Relaxed structures: Zr2CoGa

Films of Zr2CoGa with (010) faces were cut to different thicknesses. Each has the bulk's composition, and bare surfaces. Indices refer to the conventional cell of the ordered crystal (P21/m). The in-plane lattice was held at the bulk's, and all atoms relaxed.

Zr2CoGa (P21/m), relaxed in r2SCAN+rVV10:
{"group": "P2_1/m", "cell": {"a": 5.481, "b": 3.833, "c": 7.219, "beta": 110.45}, "sites": [["Co", "2e", 0.3403, 0.25, 0.7082], ["Ga", "2e", 0.3312, 0.25, 0.2083], ["Zr", "2e", 0.2091, 0.75, 0.4469], ["Zr", "2e", 0.2247, 0.75, 0.9052]]}

The (010) surface of Zr2CoGa (P21/m), 3.7 Å film, relaxed in r2SCAN:
8
Lattice="7.2603 0.0008 0 -1.921 5.1518 0 0 0 14.8712" pbc="T T F"
Ga 0.859 1.727 6.24
Zr -0.933 3.965 6.62
Zr 2.604 4.032 6.65
Co 4.533 1.697 6.752
Co 0.807 3.456 8.119
Zr 2.735 1.121 8.221
Zr 6.272 1.188 8.251
Ga 4.48 3.426 8.631

The (010) surface of Zr2CoGa (P21/m), 3.7 Å film, relaxed in PBEsol:
8
Lattice="7.2929 -0.0013 0 -1.9311 5.1149 0 0 0 14.8712" pbc="T T F"
Ga 0.862 1.712 6.247
Zr -0.947 3.937 6.629
Zr 2.624 4.011 6.673
Co 4.555 1.702 6.758
Co 0.807 3.411 8.113
Zr 2.737 1.102 8.198
Zr 6.308 1.177 8.242
Ga 4.5 3.401 8.624

The (010) surface of Zr2CoGa (P21/m), 3.7 Å film, relaxed in r2SCAN+rVV10:
8
Lattice="7.2308 0.0001 0 -1.9137 5.1364 0 0 0 14.8712" pbc="T T F"
Ga 0.858 1.719 6.231
Zr -0.937 3.949 6.613
Zr 2.601 4.021 6.646
Co 4.511 1.707 6.754
Co 0.806 3.429 8.118
Zr 2.716 1.115 8.225
Zr 6.254 1.188 8.258
Ga 4.459 3.417 8.64

The (010) surface of Zr2CoGa (P21/m), 5.6 Å film, relaxed in r2SCAN:
12
Lattice="7.2603 0.0008 0 -1.921 5.1518 0 0 0 16.7423" pbc="T T F"
Ga 0.894 1.694 6.295
Co 4.479 1.794 6.615
Zr -0.81 3.941 6.62
Zr 2.495 4.065 6.576
Zr 2.807 1.128 8.371
Zr 6.161 1.182 8.371
Co 0.887 3.369 8.371
Ga 4.434 3.463 8.371
Co 4.479 1.794 10.127
Zr -0.81 3.941 10.122
Zr 2.495 4.065 10.167
Ga 0.894 1.694 10.448

The (010) surface of Zr2CoGa (P21/m), 5.6 Å film, relaxed in PBEsol:
12
Lattice="7.2929 -0.0013 0 -1.9311 5.1149 0 0 0 16.7423" pbc="T T F"
Ga 0.894 1.691 6.319
Co 4.493 1.724 6.637
Zr 2.503 4.074 6.624
Zr -0.804 3.934 6.68
Zr 2.811 1.126 8.371
Zr 6.192 1.15 8.371
Co 0.893 3.343 8.371
Ga 4.458 3.421 8.371
Co 4.493 1.724 10.105
Zr -0.804 3.934 10.063
Zr 2.503 4.074 10.118
Ga 0.894 1.691 10.423

The (010) surface of Zr2CoGa (P21/m), 5.6 Å film, relaxed in r2SCAN+rVV10:
12
Lattice="7.2308 0.0001 0 -1.9137 5.1364 0 0 0 16.7423" pbc="T T F"
Ga 0.894 1.685 6.295
Co 4.461 1.796 6.614
Zr -0.815 3.925 6.616
Zr 2.488 4.057 6.565
Zr 2.793 1.118 8.371
Zr 6.142 1.177 8.371
Co 0.887 3.358 8.371
Ga 4.409 3.452 8.371
Co 4.461 1.796 10.129
Zr -0.815 3.925 10.127
Zr 2.488 4.057 10.177
Ga 0.894 1.685 10.447

The (010) surface of Zr2CoGa (P21/m), 7.5 Å film, relaxed in r2SCAN:
16
Lattice="7.2603 0.0008 0 -1.921 5.1518 0 0 0 18.6135" pbc="T T F"
Ga 0.819 1.597 6.275
Zr 2.575 3.913 6.498
Co 4.559 1.757 6.587
Zr -0.861 3.875 6.666
Zr 2.834 1.037 8.227
Co 0.952 3.374 8.191
Zr 6.15 1.128 8.361
Ga 4.394 3.388 8.48
Ga 0.945 1.765 10.133
Zr -0.81 4.025 10.252
Co 4.388 1.778 10.423
Zr 2.505 4.116 10.387
Zr 6.2 1.278 11.947
Co 0.78 3.395 12.026
Zr 2.765 1.239 12.116
Ga 4.521 3.556 12.338

The (010) surface of Zr2CoGa (P21/m), 7.5 Å film, relaxed in PBEsol:
16
Lattice="7.2929 -0.0013 0 -1.9311 5.1149 0 0 0 18.6135" pbc="T T F"
Ga 0.818 1.593 6.352
Co 4.57 1.745 6.628
Zr 2.604 3.933 6.568
Zr -0.879 3.871 6.726
Zr 2.846 1.035 8.249
Co 0.952 3.363 8.206
Zr 6.164 1.11 8.387
Ga 4.426 3.361 8.508
Ga 0.936 1.753 10.106
Zr -0.802 4.003 10.226
Co 4.409 1.75 10.407
Zr 2.516 4.079 10.364
Zr 6.24 1.243 11.888
Zr 2.758 1.18 12.046
Co 0.792 3.369 11.986
Ga 4.544 3.521 12.262

The (010) surface of Zr2CoGa (P21/m), 7.5 Å film, relaxed in r2SCAN+rVV10:
16
Lattice="7.2308 0.0001 0 -1.9137 5.1364 0 0 0 18.6135" pbc="T T F"
Ga 0.812 1.593 6.278
Zr 2.574 3.904 6.486
Co 4.547 1.759 6.586
Zr -0.865 3.865 6.67
Zr 2.823 1.029 8.223
Co 0.959 3.366 8.191
Zr 6.128 1.121 8.367
Ga 4.368 3.376 8.484
Ga 0.949 1.761 10.129
Zr -0.811 4.015 10.247
Co 4.358 1.77 10.422
Zr 2.494 4.107 10.391
Zr 6.182 1.271 11.943
Co 0.77 3.378 12.027
Zr 2.743 1.233 12.128
Ga 4.505 3.544 12.335
